CuAg4Au3Al (Cm)

This crystal was derived from Ag8Al (I4/mmm) by replacing 50% of the Ag by Au in an ordered pattern, then replacing 25% of the Au by Cu in an ordered pattern.

We optimised the atoms and lattice with plane-wave r2SCAN in our DFT code, keeping the symmetry. For comparison we relaxed it with PBEsol (our DFT code) and the machine-learned potential PET-OMat-S.

Computing times, on virtual CPUs of a shared AMD EPYC server
Method | k-points | One run
r2SCAN (our DFT code) | 8×8×8 | 2.4 min on 2 CPUs
r2SCAN (VASP) | 8×8×8 | not given
PBEsol (our DFT code) | 8×8×8 | 3.4 min on 1 CPU
HSE06 (our DFT code) | 8×8×8 | 1.8 min on 16 CPUs
PET-OMat-S | n/a | under 1 s on 1 CPU
One run is the wall time to compute the 9-atom cell from scratch, at fixed geometry with those k-points, plus any analysis of its bands, orbitals and charges, which differs between methods.

The density of states is a broadened average over interpolated bands, and can be 20% or more from the value at the Fermi level itself.

The crystal is monoclinic (Cm). Its primitive cell in POSCAR format:
CuAg4Au3Al
1.0
2.059 -5.8409 0.0152
2.059 5.8409 -0.0152
-2.059 -0.0191 6.1605
Al Cu Ag Au
1 1 4 3
Direct
0.9959 0.9978 0.9937
0.3353 0.3282 0.6635
0.6694 0.6722 0.3416
0.6651 0.3349 0
0.0029 0.3371 0.34
0.6668 0.9989 0.6657
0.3469 0.6405 0.9874
0.9956 0.6883 0.6839
0.3222 0.002 0.3243

Property | r2SCAN | PBEsol | PET-OMat-S
Formation energy (eV/atom) | −0.094 | −0.110 | −0.112
Volume per atom (Å³) | 16.46 | 15.98 | 16.88
Bulk modulus (GPa) | n/a | n/a | 106
Density of states within 0.4 eV of E_F (states/eV per atom) | 0.27 | 0.29 | n/a

It has no band gap in r2SCAN. It has none in HSE06 either. The force field EAM disagrees on the bulk modulus, giving 134 GPa.

At 0 K, PET-OMat-S finds no imaginary vibration in a supercell of 72 atoms. Its r2SCAN energy of mixing from Ag4Au4Al and Cu4Ag4Al in the Cm structure is −21 meV/atom.